Mg2Hf3ZrIn6 (I4mm)

This crystal was built from MgHf2In3 (P4/mmm) by replacing 25% of the Hf by Zr in an ordered pattern.

r2SCAN: meta-GGA DFT (our DFT code), gave the structure
PBEsol: plane-wave DFT (our DFT code), relaxed for itself
optB86b-vdW: plane-wave DFT (VASP), at the r2SCAN geometry

Computing times, on virtual CPUs of a shared AMD EPYC server
Method | k-points | One run
r2SCAN (our DFT code) | 7×7×7 | 3.1 min on 1 CPU
PBEsol (our DFT code) | 7×7×7 | 1.7 min on 1 CPU
optB86b-vdW (VASP) | 7×7×7 | not given
r2SCAN+D3(BJ)-ATM (our DFT code) | 7×7×7 | 86 s on 1 CPU
One run is the wall time to compute the 12-atom cell from scratch, at fixed geometry with those k-points, plus any analysis of its bands, orbitals and charges, which differs between methods.

The density of states is a broadened average over interpolated bands, and can be 20% or more from the value at the Fermi level itself.

Method | Formation energy (eV/atom) | Volume per atom (Å³) | Density of states within 0.4 eV of E_F (states/eV per atom)
r2SCAN | −0.224 | 21.79 | 0.47
PBEsol | −0.194 | 21.30 | 0.54
optB86b-vdW | n/a | n/a | 0.56

It has no band gap in r2SCAN, and the states at the Fermi level are mainly Hf d and In p. The machine-learned potential SevenNet-0 has no result, as it relaxes the crystal to another structure.

At 0 K, r2SCAN finds no imaginary vibration at the zone centre, though PBEsol finds it unstable against strain.

Tetragonal, I4mm (No. 107), with a = 4.432 Å, c = 26.624 Å
Mg 2a (0, 0, 0.9999), 2a (0, 0, 0.4999)
In 4b (0, 1/2, 0.2505), 4b (0, 1/2, 0.0843), 4b (0, 1/2, 0.4152)
Zr 2a (0, 0, 0.1685)
Hf 2a (0, 0, 0.6685), 2a (0, 0, 0.3315), 2a (0, 0, 0.8318)